Relaxed structures: CoFe

Films of CoFe with (11-20) faces were cut to different thicknesses. Each has the bulk's composition, and bare surfaces. Indices refer to the conventional cell of the ordered crystal (R-3m). On the cubic axes of the simpler crystal in which Fe and Co aren't told apart, (11-20) is of the type {110}. The in-plane lattice was held at the bulk's, and all atoms relaxed.

The (11-20) surface of CoFe (R-3m), 3.8 Å film, spin-polarized, relaxed in PBE (VASP):
6
Lattice="4.3398 0.0033 0 -1.4812 4.1291 0 0 0 15.5336" pbc="T T F"
Fe 2.17 0.002 6.561
Co -0.741 2.065 6.644
Co 0 0 7.767
Fe 1.429 2.066 7.767
Co -0.741 2.065 8.89
Fe 2.17 0.002 8.973

The (11-20) surface of CoFe (R-3m), 6.3 Å film, spin-polarized, relaxed in PBE (VASP):
10
Lattice="4.3398 0.0033 0 -1.4812 4.1291 0 0 0 18.0672" pbc="T T F"
Fe 2.17 0.002 6.52
Co -0.741 2.065 6.671
Co 0 0 7.733
Fe 1.429 2.066 7.733
Fe 2.17 0.002 9.034
Co -0.741 2.065 9.034
Co 0 0 10.334
Fe 1.429 2.066 10.334
Co -0.741 2.065 11.396
Fe 2.17 0.002 11.547
